Crystal record: Sb7PS12 (Pm)

This crystal was derived from Sb2S3 (Pmn21) by replacing 12.5% of the Sb by P in an ordered pattern.

Method
We optimised the atoms and lattice with plane-wave r2SCAN+D3(BJ) in VASP, keeping the symmetry. We then ran the hybrid HSE06+D3(BJ) (VASP) on the result.

Computing times, on virtual CPUs of a shared AMD EPYC server
Method | k-points | One run
r2SCAN+D3(BJ) (VASP) | 6×2×2 | not given
r2SCAN+D3(BJ) (GPAW) | 6×2×2 | 26 min on 8 CPUs
TM (VASP) | 6×2×2 | not given
HSE06+D3(BJ) (VASP) | 3×1×1 | not given
HSEsol (VASP) | 3×1×1 | not given
One run is the wall time to compute the 20-atom cell from scratch, at fixed geometry with those k-points, plus any analysis of its bands, orbitals and charges, which differs between methods.

A machine-learned potential finds that this structure, once disturbed, distorts and gains at least 12 meV per atom. Spin-orbit coupling is left out of the properties listed below, though the crystal holds Sb. The formation energy's elemental references include orthorhombic P and the S8 molecule.

Properties
Property | Method and value
Band gap (eV) | r2SCAN+D3(BJ) gives 0.83, HSE06+D3(BJ) gives 1.24
Formation energy (eV/atom) | r2SCAN+D3(BJ) gives −0.325
Volume per atom (Å³) | r2SCAN+D3(BJ) gives 24.01
Harmonic-mean electron mass (m_e) | r2SCAN+D3(BJ) gives 0.592

In r2SCAN+D3(BJ) the gap is indirect; the valence edge is mainly S p and Sb s.

Structure
The crystal is monoclinic (Pm). Its primitive cell in extended XYZ format, in Å:
20
Lattice="3.7721 0 0 0 11.3676 0.0325 0 0.0314 11.1964" pbc="T T T"
S 0 1.343 4.436
S 1.886 10.055 10.22
S 0 3.399 0.979
S 1.886 7.927 6.624
S 0 5.194 8.539
S 1.886 6.162 3.089
S 0 7.082 0.295
S 1.886 4.125 5.886
S 0 9.059 3.865
S 1.886 2.288 9.327
S 0 10.878 7.381
S 1.886 0.734 1.653
P 0 1.409 0.407
Sb 1.886 10.178 5.644
Sb 0 2.98 7.325
Sb 1.886 8.189 1.585
Sb 0 6.799 4.881
Sb 1.886 4.527 10.28
Sb 0 8.92 9.005
Sb 1.886 2.722 3.532